Crystal record: MnFe4Co3 (Pmm2)

MnFe4Co3 was modelled from MnFe4Ni3 (Pm; itself made from Fe by substitution) by replacing Ni by Co.

Our DFT code relaxed the cell in PBEsol, with our DFT code's soft PAW datasets, plane waves to 420 eV, Gaussian smearing of 0.1 eV. That geometry also served for r2SCAN (VASP).

Computing times, on virtual CPUs of a shared AMD EPYC server
Method | k-points | One run
PBEsol (our DFT code) | 15×5×8 | 1.9 min on 2 CPUs
r2SCAN (VASP) | 15×5×8 | not given
HSEsol (our DFT code) | 12×4×7 | 96 s on 12 CPUs
HSE06 (our DFT code) | 12×4×7 | 2.6 min on 12 CPUs
PBEsol+DMFT (w2dynamics) | 14×8×4 | not given
One run is the wall time to compute the 8-atom cell from scratch, at fixed geometry with those k-points, plus any analysis of its bands, orbitals and charges, which differs between methods. DMFT's k-points and times are for primitive cells, which can have fewer atoms, and one run covers its bands and all the iterations of its loop.

The density of states is a broadened average over interpolated bands, and can be 20% or more from the value at the Fermi level itself. The spins were started parallel, and another order may lie lower. A review of the runs doubts the spin moment per atom and density of states from HSEsol (our DFT code) and HSE06 (our DFT code), as this method may have relaxed the cell to another structure than the given one.

data_MnFe4Co3
_symmetry_space_group_name_H-M 'Pmm2'
_symmetry_Int_Tables_number 25
_cell_length_a 2.428
_cell_length_b 7.888
_cell_length_c 4.227
_cell_angle_alpha 90
_cell_angle_beta 90
_cell_angle_gamma 90
loop_
_atom_site_label
_atom_site_fract_x
_atom_site_fract_y
_atom_site_fract_z
Mn1 0.5 0 0.8301
Fe1 0 0 0.3312
Fe2 0.5 0.2455 0.5048
Fe3 0.5 0.5 0.1651
Co1 0 0.2432 0.0003
Co2 0 0.5 0.6635

The hybrid HSEsol in our DFT code and the hybrid HSE06 in our DFT code relax the crystal into a higher symmetry, or very nearly so. In PBEsol it is unstable against its elements.

Property | Method and value
Spin moment per atom (μB) | r2SCAN gives 2.32
Density of states at E_F (states/eV per atom) | r2SCAN gives 1.03

The machine-learned potential MACE-MPA-0 has no result, as it relaxes the crystal to another structure. Dynamical mean-field theory (PBEsol+DMFT in w2dynamics; U = 7.3 eV and J = 0.88 eV on Co d; U = 6.6 eV and J = 0.82 eV on Fe d; U = 6 eV and J = 0.76 eV on Mn d) describes the paramagnet at 600 K. Such results depend on U and J. The paramagnet is a metal whose quasiparticles are damped, so its mass enhancement is rough. It has a mass enhancement of 2.1 and unscreened d moments of up to 1.4 μB.